Relaxed structures from a DFT study of interstitial N in SiC (F-43m)

They can include metastable forms and reference structures, such as a clean host or a free molecule. Learned potentials proposed many of the starting structures, and made any amorphous part.

A periodic cell (C36NSi36, charge -3), relaxed in r2SCAN:
73
Lattice="0 -4.3567 8.7134 8.7134 0 4.3567 -4.3567 8.7134 0" pbc="T T T"
Si -4.354 8.702 0.009
C 1.101 1.085 1.072
C -1.087 3.268 1.087
Si -0.005 2.168 2.147
Si 2.166 0.007 2.192
Si -2.181 4.348 2.184
Si 2.19 4.356 2.188
Si -0.002 6.545 2.164
C -1.091 1.076 3.082
C 3.276 1.095 3.246
C -1.085 5.464 3.243
C 1.075 -1.081 3.274
C 1.091 3.266 3.266
C 3.258 5.444 3.286
C 1.09 7.623 3.268
Si 4.342 0.003 4.348
Si 6.528 2.19 4.349
Si -2.192 6.541 4.347
Si -0.086 0.07 4.433
Si -2.095 2.099 4.435
Si 2.219 2.177 4.357
Si 0.002 4.394 4.352
Si 4.379 4.363 4.352
Si 2.185 6.527 4.362
C 3.283 -1.116 5.442
N -1.089 1.089 5.442
C 1.269 1.084 5.432
C 5.423 1.084 5.426
C 3.288 3.282 5.437
C -1.08 3.452 5.44
C -3.268 5.443 5.446
C 1.111 5.457 5.444
C 3.269 7.6 5.435
C 5.436 5.452 5.462
Si -0.079 2.101 6.449
Si -0.01 -2.212 6.533
Si 2.209 0.001 6.522
Si 6.533 -0.002 6.497
Si 4.364 2.182 6.543
Si 2.176 4.336 6.53
Si -2.169 4.387 6.529
Si 0.012 6.527 6.536
Si 4.353 6.535 6.552
C 1.089 -1.091 7.622
C 5.446 -1.092 7.625
C 3.268 1.084 7.622
C -3.265 3.268 7.625
C 1.077 3.258 7.61
C 5.458 3.256 7.632
C 3.261 5.42 7.608
C -1.087 5.462 7.636
C -1.086 1.102 7.804
Si 2.18 -2.181 8.712
Si 6.534 -2.224 8.712
Si 0 0.012 8.742
Si 4.327 0.004 8.723
Si 2.172 2.186 8.698
Si -0.004 4.342 8.701
Si 4.367 4.346 8.707
Si -2.177 2.178 8.753
C 5.421 -3.287 9.797
C 7.611 -1.276 9.806
C 3.253 -1.105 9.804
C 1.115 1.091 9.818
C 5.266 1.09 9.811
C -1.096 3.293 9.815
C 3.25 3.289 9.805
Si 6.615 0.078 10.814
Si 4.37 -2.169 10.887
Si 4.322 2.18 10.891
Si 2.17 4.368 10.889
C 7.621 -3.287 12.005
C 5.455 -1.08 11.969

A periodic cell (C36NSi36, charge -1), relaxed in r2SCAN:
73
Lattice="0 -4.3567 8.7134 8.7134 0 4.3567 -4.3567 8.7134 0" pbc="T T T"
Si -4.334 8.695 0.009
C 1.104 1.079 1.094
C -1.053 3.263 1.107
Si 2.197 0 2.183
Si 0.014 2.169 2.194
Si -2.158 4.383 2.16
Si 2.215 4.371 2.202
Si 0.026 6.55 2.183
C 1.103 -1.088 3.268
C -1.088 1.087 3.256
C 3.281 1.103 3.271
C 1.104 3.276 3.271
C -1.064 5.461 3.256
C 3.286 5.467 3.283
C 1.099 7.646 3.279
Si -0.015 -0.009 4.366
Si 4.362 0.012 4.367
Si -2.184 2.182 4.368
Si 2.182 2.187 4.359
Si 6.564 2.157 4.399
Si 0.011 4.371 4.358
Si 4.391 4.384 4.351
Si -2.162 6.529 4.352
Si 2.19 6.549 4.369
C 3.27 -1.085 5.447
C 1.071 1.087 5.423
C -1.063 3.288 5.439
C 3.277 3.289 5.427
C -3.216 5.409 5.441
C 1.098 5.465 5.447
C 5.473 5.469 5.43
C 5.45 1.087 5.466
C 3.275 7.63 5.457
Si 4.366 -2.171 6.546
Si 2.146 0.004 6.506
Si -0.003 2.166 6.535
Si 4.362 2.208 6.533
Si -2.146 4.337 6.521
Si 2.19 4.375 6.53
Si 4.374 6.542 6.531
Si 0.082 -2.252 6.553
Si 6.538 0.011 6.554
C 3.185 1.118 7.55
C 1.128 -1.114 7.642
C 5.444 -1.069 7.65
C -3.25 3.251 7.6
C 1.087 3.29 7.611
C 5.468 3.326 7.569
C -1.078 5.444 7.628
C 3.272 5.468 7.617
C -0.937 1.057 7.75
Si 4.244 0.032 8.629
Si 2.203 -2.195 8.73
Si 6.552 -2.164 8.74
Si -2.144 2.161 8.694
Si 2.167 2.211 8.702
Si 0.013 4.372 8.713
Si 4.372 4.371 8.693
Si 0.1 -0.014 8.789
C 5.061 1.356 9.533
C 5.435 -3.233 9.811
C 7.748 -1.21 9.838
C 3.273 -1.084 9.81
C 1.151 1.104 9.847
C -1.069 3.275 9.798
C 3.193 3.364 9.784
N 6.306 0.953 10.044
Si 4.377 -2.149 10.895
Si 4.255 2.279 10.858
Si 2.156 4.406 10.896
Si 6.808 -0.176 11.076
C 7.649 -3.282 12.003
C 5.49 -1.108 12.017

A periodic cell (C36NSi36, charge +1), relaxed in r2SCAN:
73
Lattice="0 -4.3567 8.7134 8.7134 0 4.3567 -4.3567 8.7134 0" pbc="T T T"
Si 0.015 -0.002 0.015
C 1.121 1.077 1.079
C -1.053 3.269 1.096
Si 0.06 2.179 2.15
Si 2.215 0.006 2.18
Si -2.143 4.352 2.19
Si 2.185 4.364 2.208
Si 0.023 6.547 2.184
C -1.003 1.08 3.202
C 1.131 -1.093 3.265
C 3.294 1.113 3.268
C 1.111 3.271 3.272
C -1.057 5.447 3.27
C 1.099 7.64 3.281
C 3.209 5.441 3.361
Si 0.044 -0.007 4.335
Si -1.946 2.224 4.271
Si 4.367 0.015 4.359
Si 2.201 2.191 4.358
Si 6.564 2.194 4.362
Si 0.053 4.389 4.36
Si 4.38 4.378 4.378
Si -2.148 6.528 4.356
Si 2.161 6.557 4.408
C 3.279 -1.085 5.444
C 1.088 1.098 5.422
C 5.462 1.104 5.44
C -1.008 3.3 5.447
C -3.227 5.426 5.449
C 3.295 3.28 5.451
C 5.475 5.442 5.465
C 1.105 5.464 5.476
C 3.283 7.628 5.462
Si 0.052 -2.213 6.542
Si 4.36 -2.179 6.537
Si 2.148 -0.004 6.488
Si 6.555 0.022 6.529
Si 0.052 2.194 6.547
Si 4.368 2.178 6.527
Si -2.154 4.334 6.526
Si 2.208 4.375 6.547
Si 4.385 6.54 6.547
C 3.189 1.112 7.54
C 1.113 -1.099 7.627
C 5.447 -1.056 7.633
C -3.259 3.236 7.622
C 1.113 3.295 7.627
C -1.079 5.439 7.623
C 3.296 5.456 7.638
C -0.976 1.099 7.699
C 5.481 3.218 7.664
Si 4.16 -0.063 8.563
Si 2.182 -2.208 8.702
Si 6.553 -2.158 8.729
Si -2.142 2.168 8.731
Si 2.17 2.198 8.707
Si 0.017 4.37 8.714
Si 4.385 4.354 8.733
Si 0.072 0.001 8.759
C 5.45 -3.238 9.802
C 3.238 -1.108 9.813
C 7.706 -1.123 9.807
C 1.137 1.101 9.83
C 4.829 1.101 9.795
N 6.16 1.095 9.825
C -1.063 3.277 9.803
C 3.231 3.312 9.802
Si 4.381 -2.15 10.885
Si 2.16 4.397 10.903
Si 6.775 -0.042 10.994
Si 4.163 2.261 11.035
C 7.643 -3.267 11.988
C 5.488 -1.031 11.955

A periodic cell (C36NSi36, charge +1, atomic moments summing to 1.2 μB), relaxed in r2SCAN:
73
Lattice="0 -4.3567 8.7134 8.7134 0 4.3567 -4.3567 8.7134 0" pbc="T T T"
C 1.091 1.086 1.072
C -1.093 3.21 1.144
Si 2.184 0.034 2.187
Si 0.01 2.142 2.2
Si -2.185 4.354 2.181
Si 0.017 6.555 2.174
C 1.092 -1.095 3.237
C 3.303 1.109 3.242
C 1.107 3.266 3.242
C -1.089 5.468 3.222
C -1.098 1.067 3.262
C 3.294 5.45 3.264
C 1.101 7.631 3.257
Si 0.004 -0.021 4.311
Si 4.366 0.005 4.339
Si 2.224 2.191 4.303
Si 6.554 2.179 4.335
Si 0.011 4.398 4.284
Si 4.378 4.371 4.337
Si -2.18 6.536 4.332
Si 2.189 6.54 4.338
C 1.137 1.078 5.345
C -1.101 3.328 5.337
C 3.259 -1.087 5.415
C 5.447 1.101 5.418
C 3.28 3.272 5.407
C -3.273 5.443 5.423
C 1.09 5.447 5.41
C 3.269 7.627 5.428
C 5.4 5.44 5.492
Si 0.088 2.276 6.275
Si -0.01 -2.187 6.514
Si 2.168 0.006 6.497
Si 6.527 0.001 6.506
Si 4.352 2.183 6.501
Si 2.174 4.348 6.488
Si -2.173 4.358 6.502
Si -0.007 6.534 6.494
Si 4.319 6.536 6.545
N -1.107 1.111 6.839
C 1.069 -1.075 7.608
C 5.433 -1.097 7.581
C 3.242 1.094 7.57
C -3.245 3.245 7.605
C 1.047 3.229 7.573
C 5.426 3.271 7.596
C -1.095 5.446 7.588
C 3.242 5.416 7.594
C -1.091 1.062 8.173
Si 6.512 -2.219 8.649
Si 4.313 -0.007 8.636
Si 2.18 -2.186 8.688
Si 2.173 2.166 8.682
Si 6.516 2.187 8.655
Si -0.016 4.355 8.675
Si 4.346 4.353 8.693
Si 0.108 -0.107 8.898
Si -2.276 2.275 8.89
C 7.628 -1.156 9.713
C 5.379 1.094 9.701
C 5.444 -3.284 9.764
C 3.272 -1.093 9.77
C 1.151 1.096 9.848
C -1.076 3.32 9.834
C 3.26 3.264 9.776
Si 6.439 -0.089 10.639
Si 4.374 -2.18 10.848
Si 2.227 -0.004 10.902
Si 4.354 2.17 10.863
Si 2.179 4.353 10.866
C 5.492 -1.054 11.937
C 7.627 -3.274 11.958
Si 4.357 4.356 13.051

A periodic cell (C36NSi36, charge +3), relaxed in r2SCAN:
73
Lattice="0 -4.3567 8.7134 8.7134 0 4.3567 -4.3567 8.7134 0" pbc="T T T"
N 1.075 0.453 1.09
C 1.091 1.696 1.082
C -1.13 3.321 1.068
Si -2.224 4.398 2.2
Si 0.035 6.503 2.184
Si 2.317 -0.235 2.32
Si -0.182 2.422 2.354
C 3.243 1.082 3.237
C 1.066 -1.136 3.307
C -1.088 1.103 3.263
C 1.109 3.314 3.302
C 3.272 5.447 3.272
C -1.092 5.451 3.274
C 1.09 7.62 3.267
Si 2.15 6.505 4.347
Si -0.002 0.005 4.372
Si 4.367 -0.003 4.358
Si 2.178 2.178 4.362
Si 6.52 2.174 4.359
Si 4.354 4.346 4.352
Si -0.024 4.39 4.396
Si -2.176 6.509 4.4
C 3.272 -1.084 5.447
C 1.08 1.105 5.433
C 5.438 1.095 5.442
C 3.266 3.264 5.437
C 5.429 5.453 5.438
C -1.092 3.276 5.457
C -3.273 5.431 5.461
C 1.093 5.443 5.466
C 3.227 7.58 5.471
Si 0.002 -2.183 6.522
Si 4.38 -2.161 6.526
Si 6.522 0.014 6.525
Si 2.197 0.051 6.492
Si -0.002 2.185 6.539
Si 4.356 2.192 6.529
Si 2.183 4.342 6.542
Si -2.184 4.364 6.539
Si 4.338 6.498 6.552
C 5.459 -1.082 7.627
C 1.073 -1.037 7.578
C -1.088 1.086 7.611
C 3.272 1.1 7.619
C -3.247 3.222 7.593
C 1.084 3.267 7.624
C 5.442 3.273 7.628
C 3.259 5.429 7.634
C -1.088 5.458 7.635
Si 2.359 -1.932 8.531
Si 6.543 -2.181 8.714
Si -0.002 0.035 8.703
Si 4.395 0.041 8.686
Si -2.171 2.141 8.705
Si 2.178 2.184 8.707
Si 6.518 2.198 8.733
Si 0.021 4.359 8.72
Si 4.348 4.351 8.721
C 5.455 -3.268 9.805
C 7.626 -1.094 9.802
C 3.314 -1.044 9.821
C 1.102 1.078 9.796
C 5.465 1.087 9.809
C -1.055 3.219 9.783
C 3.265 3.26 9.804
Si 4.377 -2.188 10.885
Si 2.193 0.033 10.895
Si 6.542 -0.014 10.895
Si 4.343 2.15 10.862
Si 2.174 4.346 10.88
C 7.645 -3.275 12.005
C 5.446 -1.1 11.979
Si 4.21 4.13 12.928

A periodic cell (C36NSi36, charge -2, atomic moments summing to 0.7 μB), relaxed in r2SCAN:
73
Lattice="0 -4.3567 8.7134 8.7134 0 4.3567 -4.3567 8.7134 0" pbc="T T T"
C 1.088 1.086 1.088
C -1.087 3.267 1.088
Si 2.17 -0.002 2.187
Si 0.002 2.18 2.178
Si -2.179 4.354 2.183
Si 2.183 4.361 2.186
Si -0.002 6.545 2.162
C -1.095 1.09 3.181
C 3.284 1.087 3.241
C -1.084 5.466 3.242
C 1.082 -1.087 3.276
C 1.095 3.272 3.275
C 3.252 5.45 3.289
C 1.09 7.623 3.267
Si 2.233 2.178 4.348
Si 4.375 4.363 4.347
Si 4.351 0 4.353
Si 8.711 -0.008 4.369
Si 6.529 2.184 4.35
Si 0.005 4.406 4.35
Si -2.184 6.537 4.351
Si 2.182 6.538 4.369
Si -0.034 0.025 4.463
Si -2.145 2.152 4.466
C 3.287 -1.115 5.443
C 1.28 1.086 5.429
C 5.437 1.084 5.441
C 3.294 3.28 5.435
C -1.079 3.455 5.442
C -3.267 5.443 5.444
C 1.109 5.462 5.448
C 5.448 5.452 5.446
N -1.086 1.08 5.454
C 3.268 7.616 5.452
Si -0.022 2.151 6.419
Si -0.01 -2.223 6.536
Si 2.219 -0.003 6.525
Si 6.528 -0.004 6.534
Si 4.366 2.182 6.545
Si 2.183 4.342 6.522
Si -2.172 4.396 6.535
Si 0.009 6.527 6.541
Si 4.359 6.535 6.548
C 1.09 -1.096 7.613
C 5.441 -1.095 7.636
C 3.268 1.086 7.621
C -3.272 3.273 7.618
C 1.082 3.262 7.603
C 5.455 3.263 7.634
C 3.267 5.42 7.602
C -1.092 5.463 7.641
C -1.089 1.089 7.712
Si 2.172 -2.18 8.718
Si 6.533 -2.234 8.705
Si 0.006 -0.002 8.714
Si 4.316 0.003 8.722
Si -2.183 2.181 8.716
Si 2.172 2.185 8.695
Si -0.006 4.343 8.698
Si 4.362 4.351 8.708
C 5.422 -3.291 9.792
C 7.612 -1.286 9.802
C 3.247 -1.103 9.806
C 1.101 1.091 9.803
C 5.259 1.092 9.813
C -1.096 3.276 9.797
C 3.245 3.289 9.8
Si 6.563 0.025 10.786
Si 4.365 -2.177 10.879
Si 4.308 2.185 10.894
Si 2.168 4.366 10.889
C 7.619 -3.289 12.005
C 5.449 -1.088 11.965

A periodic cell (C36NSi36, atomic moments summing to 0.7 μB), relaxed in r2SCAN:
73
Lattice="0 -4.3567 8.7134 8.7134 0 4.3567 -4.3567 8.7134 0" pbc="T T T"
Si -4.335 8.701 0.013
C 1.107 1.083 1.094
C -1.057 3.27 1.103
Si 2.195 0.003 2.186
Si 0.016 2.174 2.187
Si -2.158 4.397 2.151
Si 2.205 4.369 2.201
Si 0.022 6.55 2.183
C 1.1 -1.084 3.27
C -1.089 1.094 3.253
C 3.279 1.103 3.272
C 1.1 3.276 3.27
C -1.068 5.464 3.258
C 3.282 5.461 3.281
C 1.1 7.642 3.275
Si -2.179 2.237 4.302
Si -0.009 -0.002 4.364
Si 4.362 0.011 4.365
Si 6.564 2.149 4.409
Si 2.182 2.189 4.358
Si 0.01 4.372 4.356
Si 4.383 4.383 4.363
Si -2.163 6.536 4.354
Si 2.184 6.55 4.371
C 3.273 -1.083 5.448
C 1.076 1.09 5.43
C -1.075 3.281 5.434
C 3.272 3.289 5.43
C -3.223 5.417 5.44
C 1.095 5.463 5.447
C 5.464 5.477 5.432
C 5.449 1.084 5.466
C 3.274 7.631 5.455
Si 4.365 -2.17 6.543
Si 2.158 0.006 6.51
Si 6.538 0.009 6.548
Si 0.001 2.173 6.529
Si 4.363 2.211 6.523
Si -2.15 4.345 6.523
Si 2.184 4.374 6.53
Si 4.367 6.547 6.535
Si 0.078 -2.248 6.554
C 1.124 -1.103 7.638
C 3.214 1.119 7.568
C -3.25 3.253 7.605
C 1.087 3.285 7.613
C 5.46 3.345 7.552
C -1.079 5.446 7.626
C 3.267 5.467 7.618
C 5.446 -1.068 7.653
C -0.97 1.074 7.736
Si 4.25 0.013 8.64
Si 2.199 -2.193 8.725
Si 6.545 -2.175 8.736
Si -2.152 2.175 8.713
Si 2.169 2.205 8.703
Si 0.01 4.368 8.713
Si 4.371 4.379 8.691
Si 0.088 -0.009 8.782
C 5.143 1.355 9.544
C 5.44 -3.246 9.811
C 7.731 -1.2 9.832
C 3.275 -1.081 9.813
C 1.142 1.105 9.839
C -1.072 3.277 9.803
C 3.221 3.337 9.783
N 6.341 0.892 10.009
Si 4.374 -2.161 10.897
Si 4.258 2.268 10.89
Si 2.166 4.393 10.898
Si 6.813 -0.222 11.128
C 7.648 -3.281 12.002
C 5.476 -1.118 12.03

A periodic cell (C36NSi36, charge +2, atomic moments summing to 0.7 μB), relaxed in r2SCAN:
73
Lattice="0 -4.3567 8.7134 8.7134 0 4.3567 -4.3567 8.7134 0" pbc="T T T"
N 1.091 0.409 1.099
C 1.084 1.693 1.081
C -1.142 3.337 1.069
Si -2.22 4.4 2.194
Si 0.036 6.496 2.186
Si 2.297 -0.233 2.3
Si -0.142 2.407 2.31
C 3.237 1.079 3.232
C 1.072 -1.147 3.319
C -1.079 1.106 3.252
C 1.105 3.33 3.307
C -1.091 5.449 3.28
C 3.271 5.45 3.27
C 1.091 7.618 3.268
Si 4.237 8.491 4.243
Si 0.003 0.008 4.364
Si 4.362 -0.003 4.356
Si -2.183 2.198 4.366
Si 2.173 2.186 4.353
Si 6.524 2.182 4.362
Si -0.016 4.388 4.398
Si 4.355 4.353 4.354
Si -2.174 6.505 4.403
Si 2.146 6.502 4.357
C 3.271 -1.084 5.448
C 1.082 1.112 5.427
C 5.438 1.097 5.439
C 3.265 3.267 5.436
C 5.425 5.459 5.442
C -1.093 3.277 5.456
C -3.273 5.428 5.467
C 1.08 5.443 5.47
C 3.217 7.575 5.465
Si 0.008 -2.177 6.527
Si 4.371 -2.163 6.538
Si 6.526 0.014 6.524
Si 2.19 0.05 6.494
Si -0.003 2.187 6.534
Si 4.356 2.194 6.529
Si 2.177 4.346 6.541
Si -2.186 4.358 6.545
Si 4.335 6.506 6.552
C 5.458 -1.081 7.625
C 1.075 -1.024 7.569
C -1.092 1.089 7.607
C 3.273 1.103 7.614
C -3.255 3.212 7.587
C 1.081 3.267 7.625
C 5.443 3.275 7.626
C 3.259 5.43 7.635
C -1.097 5.458 7.644
Si 2.317 -1.952 8.572
Si 6.54 -2.179 8.714
Si -0.005 0.035 8.7
Si 4.396 0.039 8.69
Si -2.173 2.145 8.705
Si 2.179 2.183 8.706
Si 0.013 4.357 8.725
Si 4.351 4.35 8.722
C 5.456 -3.269 9.809
C 7.626 -1.092 9.8
C 3.323 -1.033 9.816
C 1.106 1.076 9.795
C 5.467 1.09 9.792
C -1.043 3.206 9.79
C 3.265 3.261 9.805
Si 4.37 -2.183 10.882
Si 2.196 0.028 10.895
Si 6.538 -0.009 10.886
Si 4.352 2.147 10.858
Si 2.18 4.348 10.891
C 7.656 -3.272 12.015
C 5.445 -1.096 11.977

A periodic cell (C36NSi36, atomic moments summing to 0.6 μB), relaxed in r2SCAN:
73
Lattice="0 -4.3567 8.7134 8.7134 0 4.3567 -4.3567 8.7134 0" pbc="T T T"
C 1.122 1.02 1.174
C -1.11 3.26 1.168
Si 2.215 -0.041 2.223
Si 0.021 2.166 2.201
Si -2.184 4.342 2.211
Si 0.043 6.564 2.212
C 1.122 3.281 3.241
C 1.115 -1.122 3.287
C -1.078 1.082 3.265
C 3.321 1.084 3.262
C -1.058 5.434 3.259
C 3.312 5.448 3.282
C 1.162 7.647 3.262
Si 0.013 -0.002 4.33
Si 4.439 0.005 4.32
Si 2.216 2.206 4.308
Si 0.028 4.35 4.349
Si -2.141 6.504 4.339
Si -2.161 2.165 4.358
Si 6.597 2.188 4.364
Si 4.401 4.352 4.361
Si 2.217 6.537 4.36
C 3.359 -1.095 5.348
C 1.117 1.142 5.357
C 5.49 1.084 5.428
C -1.063 3.259 5.443
C 3.299 3.259 5.43
C -3.246 5.358 5.358
C 1.109 5.44 5.437
C 3.3 7.627 5.443
C 5.478 5.44 5.452
Si -0.015 -2.243 6.316
Si 2.255 0.034 6.312
Si 6.559 -0.003 6.524
Si 0.04 2.164 6.52
Si 4.378 2.151 6.512
Si 2.199 4.345 6.514
Si -2.165 4.352 6.527
Si 0.007 6.541 6.512
Si 4.382 6.528 6.532
N 1.15 -1.134 6.852
C 5.448 -1.096 7.589
C 3.248 1.031 7.589
C -1.039 1.064 7.631
C 5.444 3.22 7.612
C -3.233 3.259 7.625
C 1.114 3.257 7.611
C 3.283 5.425 7.6
C -1.086 5.458 7.634
C 1.115 -1.092 8.237
Si 6.524 -2.192 8.659
Si 4.377 -0.025 8.706
Si -2.146 2.172 8.716
Si 2.19 2.159 8.702
Si 0.029 4.345 8.709
Si 4.37 4.3 8.666
Si -4.303 4.358 8.718
Si 2.288 -2.259 8.915
Si -0.048 0.076 8.908
C 7.587 -1.105 9.719
C 5.482 -3.279 9.792
C 5.471 1.074 9.8
C 3.299 3.242 9.783
C -1.056 3.259 9.812
C 3.369 -1.092 9.882
C 1.128 1.148 9.872
Si 4.439 -2.184 10.923
Si 2.226 0.017 10.908
Si 6.575 -0.024 10.884
Si 4.391 2.169 10.889
Si 2.236 4.353 10.87
C 7.713 -3.234 11.954
C 5.51 -1.095 12.004

A periodic cell (C36NSi36, charge -1), relaxed in r2SCAN:
73
Lattice="0 -4.3567 8.7134 8.7134 0 4.3567 -4.3567 8.7134 0" pbc="T T T"
C 1.083 1.092 1.092
C -1.079 3.256 1.064
Si -2.196 4.302 2.131
Si 2.154 -0.015 2.2
Si -0.002 2.18 2.181
Si 2.162 4.358 2.182
Si -0.041 6.527 2.201
C 0.939 -1.131 3.126
C -1.125 5.351 3.204
C -1.083 1.094 3.28
C 3.26 1.129 3.26
C 1.079 3.27 3.277
C 3.243 5.444 3.272
C 1.042 7.622 3.281
Si -2.379 6.371 4.12
Si 4.34 4.344 4.344
Si 2.124 6.541 4.348
Si 0.024 -0.026 4.354
Si 4.312 0.011 4.395
Si 8.697 0.006 4.361
Si -2.179 2.178 4.365
Si 2.178 2.18 4.361
Si 6.546 2.193 4.351
Si -0.029 4.346 4.359
N 2.802 -1.064 4.675
C 5.475 1.15 5.438
C -3.293 5.41 5.433
C 5.418 5.423 5.424
C 3.2 7.626 5.403
C 1.117 1.081 5.467
C -1.094 3.26 5.46
C 3.26 3.266 5.452
C 1.065 5.432 5.455
C 3.576 -0.869 5.852
Si 0.026 -2.167 6.537
Si 6.52 0.017 6.535
Si 0.005 2.173 6.543
Si 4.36 2.186 6.545
Si 2.158 4.336 6.538
Si -2.174 4.358 6.536
Si 4.261 6.514 6.454
Si 2.238 0.071 6.641
Si 4.447 -2.198 6.66
C 1.107 -1.08 7.632
C -1.088 1.094 7.636
C -3.273 3.274 7.634
C 1.077 3.262 7.646
C 5.438 3.263 7.633
C 3.24 5.425 7.622
C 5.509 -1.074 7.712
C 3.277 1.176 7.721
C -1.085 5.423 7.655
Si 2.183 -2.175 8.722
Si 0.006 0.005 8.72
Si 4.365 0.024 8.741
Si -2.193 2.177 8.723
Si -0.01 4.34 8.744
Si 4.323 4.327 8.721
Si 6.562 -2.179 8.756
Si 2.167 2.21 8.768
C 5.44 -3.269 9.822
C 3.265 -1.076 9.802
C 7.649 -1.091 9.828
C 1.073 1.098 9.82
C 5.451 1.104 9.83
C -1.109 3.256 9.823
C 3.244 3.282 9.846
Si 4.346 -2.164 10.895
Si 6.546 0.006 10.902
Si 4.345 2.186 10.913
Si 2.159 4.364 10.928
C 7.629 -3.254 11.979
C 5.448 -1.083 11.97

A periodic cell (C36NSi36, charge -1), relaxed in r2SCAN:
73
Lattice="0 -4.3567 8.7134 8.7134 0 4.3567 -4.3567 8.7134 0" pbc="T T T"
C -1.068 3.291 1.104
C 1.477 1.3 1.465
Si 0.069 2.214 2.198
Si -2.166 4.362 2.184
Si 2.195 4.363 2.19
Si -0.001 6.502 2.185
Si 2.299 -0.036 2.297
C 1.105 -1.112 3.287
C -1.045 1.09 3.254
C 3.355 1.097 3.348
C 1.099 3.336 3.334
C -1.091 5.439 3.291
C 3.275 5.441 3.273
C 1.076 7.595 3.265
Si -2.145 2.185 4.349
Si 0.021 0.003 4.358
Si 4.404 -0.003 4.399
Si 2.194 2.195 4.367
Si 6.572 2.161 4.354
Si 0.003 4.374 4.395
Si 4.37 4.358 4.36
Si -2.176 6.519 4.382
Si 2.149 6.489 4.364
C 1.102 1.096 5.446
C 3.231 7.559 5.435
C 3.274 -1.092 5.462
C 5.488 1.088 5.47
C -1.09 3.276 5.46
C 3.284 3.278 5.462
C -3.274 5.434 5.463
C 1.069 5.446 5.485
C 5.45 5.442 5.456
Si 2.184 0.008 6.542
Si 6.574 0.002 6.533
Si 0.001 2.179 6.535
Si 4.38 2.183 6.537
Si 2.181 4.359 6.55
Si 4.367 6.53 6.532
Si -0.009 -2.201 6.564
Si 4.348 -2.175 6.568
Si -2.205 4.352 6.554
C 1.102 -1.071 7.638
C 5.462 -1.078 7.624
C -1.085 1.096 7.628
C 3.285 1.094 7.614
C -3.29 3.204 7.586
C 1.084 3.264 7.627
C 5.46 3.271 7.63
C -1.129 5.443 7.641
C 3.274 5.446 7.634
Si 6.534 -2.175 8.717
Si 0.008 0.007 8.718
Si 4.394 0.026 8.71
Si -2.192 2.17 8.719
Si 2.178 2.163 8.702
Si -0.038 4.353 8.704
Si 4.357 4.352 8.72
Si 2.203 -2.139 8.776
N 0.454 -3.209 9.195
C 5.396 -3.27 9.758
C 7.636 -1.088 9.805
C 3.335 -1.017 9.804
C 1.1 1.083 9.806
C 5.481 1.094 9.779
C -1.085 3.237 9.813
C 3.255 3.246 9.783
Si 2.096 4.332 10.816
Si 4.369 -2.163 10.896
Si 6.551 0.006 10.892
Si 4.357 2.137 10.855
C 7.481 -3.31 11.842
C 5.468 -1.081 11.989
Si 4.143 4.194 12.863
